Relaxed structures: Nb3In

Hydrostatic pressure was applied to Nb3In. The atoms and the lattice relaxed at each pressure.

Nb3In (Pm-3n), relaxed in AM05 (VASP):
{"group": "Pm-3n", "cell": {"a": 5.254}, "sites": [["In", "2a", 0, 0, 0], ["Nb", "6c", 0, 0.5, 0.25]]}

Nb3In (Pm-3n), at 3 GPa, relaxed in r2SCAN (our DFT code):
{"group": "Pm-3n", "cell": {"a": 5.277}, "sites": [["In", "2a", 0, 0, 0], ["Nb", "6c", 0, 0.5, 0.25]]}

Nb3In (Pm-3n), at 3 GPa, relaxed in PBEsol (our DFT code):
{"group": "Pm-3n", "cell": {"a": 5.232}, "sites": [["In", "2a", 0, 0, 0], ["Nb", "6c", 0, 0.5, 0.25]]}

Nb3In (Pm-3n), at 3 GPa, relaxed in AM05 (VASP):
{"group": "Pm-3n", "cell": {"a": 5.223}, "sites": [["In", "2a", 0, 0, 0], ["Nb", "6c", 0, 0.5, 0.25]]}

Nb3In (Pm-3n), at 3 GPa, relaxed in r2SCAN+SOC (our DFT code):
{"group": "Pm-3n", "cell": {"a": 5.277}, "sites": [["In", "2a", 0, 0, 0], ["Nb", "6c", 0, 0.5, 0.25]]}

Nb3In (Pm-3n), at 3 GPa, relaxed in MS0 (VASP):
{"group": "Pm-3n", "cell": {"a": 5.255}, "sites": [["In", "2a", 0, 0, 0], ["Nb", "6c", 0, 0.5, 0.25]]}

Nb3In (Pm-3n), at 3 GPa, relaxed in HSE06 (our DFT code):
{"group": "Pm-3n", "cell": {"a": 5.257}, "sites": [["In", "2a", 0, 0, 0], ["Nb", "6c", 0, 0.5, 0.25]]}

Nb3In (Pm-3n), at 3 GPa, relaxed in HISS (our DFT code):
{"group": "Pm-3n", "cell": {"a": 5.252}, "sites": [["In", "2a", 0, 0, 0], ["Nb", "6c", 0, 0.5, 0.25]]}

Nb3In (Pm-3n), at 3 GPa, relaxed in optB88-vdW (CP2K):
{"group": "Pm-3n", "cell": {"a": 5.294}, "sites": [["In", "2a", 0, 0, 0], ["Nb", "6c", 0, 0.5, 0.25]]}

Nb3In (Pm-3n), at 6 GPa, relaxed in r2SCAN (our DFT code):
{"group": "Pm-3n", "cell": {"a": 5.248}, "sites": [["In", "2a", 0, 0, 0], ["Nb", "6c", 0, 0.5, 0.25]]}

Nb3In (Pm-3n), at 6 GPa, relaxed in PBEsol (our DFT code):
{"group": "Pm-3n", "cell": {"a": 5.204}, "sites": [["In", "2a", 0, 0, 0], ["Nb", "6c", 0, 0.5, 0.25]]}

Nb3In (Pm-3n), at 6 GPa, relaxed in AM05 (VASP):
{"group": "Pm-3n", "cell": {"a": 5.195}, "sites": [["In", "2a", 0, 0, 0], ["Nb", "6c", 0, 0.5, 0.25]]}

Nb3In (Pm-3n), at 6 GPa, relaxed in r2SCAN+SOC (our DFT code):
{"group": "Pm-3n", "cell": {"a": 5.247}, "sites": [["In", "2a", 0, 0, 0], ["Nb", "6c", 0, 0.5, 0.25]]}

Nb3In (Pm-3n), at 6 GPa, relaxed in MS0 (VASP):
{"group": "Pm-3n", "cell": {"a": 5.226}, "sites": [["In", "2a", 0, 0, 0], ["Nb", "6c", 0, 0.5, 0.25]]}

Nb3In (Pm-3n), at 6 GPa, relaxed in HSE06 (our DFT code):
{"group": "Pm-3n", "cell": {"a": 5.229}, "sites": [["In", "2a", 0, 0, 0], ["Nb", "6c", 0, 0.5, 0.25]]}

Nb3In (Pm-3n), at 6 GPa, relaxed in HISS (our DFT code):
{"group": "Pm-3n", "cell": {"a": 5.225}, "sites": [["In", "2a", 0, 0, 0], ["Nb", "6c", 0, 0.5, 0.25]]}

Nb3In (Pm-3n), at 6 GPa, relaxed in optB88-vdW (CP2K):
{"group": "Pm-3n", "cell": {"a": 5.263}, "sites": [["In", "2a", 0, 0, 0], ["Nb", "6c", 0, 0.5, 0.25]]}

Nb3In (Pm-3n), at 12 GPa, relaxed in r2SCAN (our DFT code):
{"group": "Pm-3n", "cell": {"a": 5.195}, "sites": [["In", "2a", 0, 0, 0], ["Nb", "6c", 0, 0.5, 0.25]]}

Nb3In (Pm-3n), at 12 GPa, relaxed in PBEsol (our DFT code):
{"group": "Pm-3n", "cell": {"a": 5.152}, "sites": [["In", "2a", 0, 0, 0], ["Nb", "6c", 0, 0.5, 0.25]]}

Nb3In (Pm-3n), at 12 GPa, relaxed in AM05 (VASP):
{"group": "Pm-3n", "cell": {"a": 5.144}, "sites": [["In", "2a", 0, 0, 0], ["Nb", "6c", 0, 0.5, 0.25]]}

Nb3In (Pm-3n), at 12 GPa, relaxed in r2SCAN+SOC (our DFT code):
{"group": "Pm-3n", "cell": {"a": 5.194}, "sites": [["In", "2a", 0, 0, 0], ["Nb", "6c", 0, 0.5, 0.25]]}

Nb3In (Pm-3n), at 12 GPa, relaxed in MS0 (VASP):
{"group": "Pm-3n", "cell": {"a": 5.173}, "sites": [["In", "2a", 0, 0, 0], ["Nb", "6c", 0, 0.5, 0.25]]}

Nb3In (Pm-3n), at 12 GPa, relaxed in HSE06 (our DFT code):
{"group": "Pm-3n", "cell": {"a": 5.177}, "sites": [["In", "2a", 0, 0, 0], ["Nb", "6c", 0, 0.5, 0.25]]}

Nb3In (Pm-3n), at 12 GPa, relaxed in HISS (our DFT code):
{"group": "Pm-3n", "cell": {"a": 5.175}, "sites": [["In", "2a", 0, 0, 0], ["Nb", "6c", 0, 0.5, 0.25]]}

Nb3In (Pm-3n), at 12 GPa, relaxed in optB88-vdW (CP2K):
{"group": "Pm-3n", "cell": {"a": 5.208}, "sites": [["In", "2a", 0, 0, 0], ["Nb", "6c", 0, 0.5, 0.25]]}
